Relaxed structures: WTe2

Sheets with different numbers of (0001) layers were taken from layered WTe2, stacked as in the bulk. Each sheet stands free in vacuum, and its atoms and in-plane lattice relaxed.

A sheet of WTe2 (P63/mmc), 1 layer, relaxed in rVV10:
3
Lattice="3.5916 0 0 -1.7958 3.1104 0 0 0 16.661" pbc="T T F"
Te 1.796 1.037 6.499
W 0 2.074 8.331
Te 1.796 1.037 10.162

A sheet of WTe2 (P63/mmc), 2 layers, relaxed in rVV10:
6
Lattice="3.5941 0 0 -1.797 3.1125 0 0 0 23.7906" pbc="T T F"
Te 1.797 1.038 6.496
W 0 2.075 8.326
Te 1.797 1.038 10.159
Te 0 2.075 13.632
W 1.797 1.038 15.464
Te 0 2.075 17.294

A sheet of WTe2 (P63/mmc), 3 layers, relaxed in rVV10:
9
Lattice="3.5955 0 0 -1.7977 3.1138 0 0 0 30.9202" pbc="T T F"
Te 1.798 1.038 6.513
W 0 2.076 8.343
Te 1.798 1.038 10.175
Te 0 2.076 13.629
W 1.798 1.038 15.46
Te 0 2.076 17.291
Te 1.798 1.038 20.746
W 0 2.076 22.577
Te 1.798 1.038 24.407
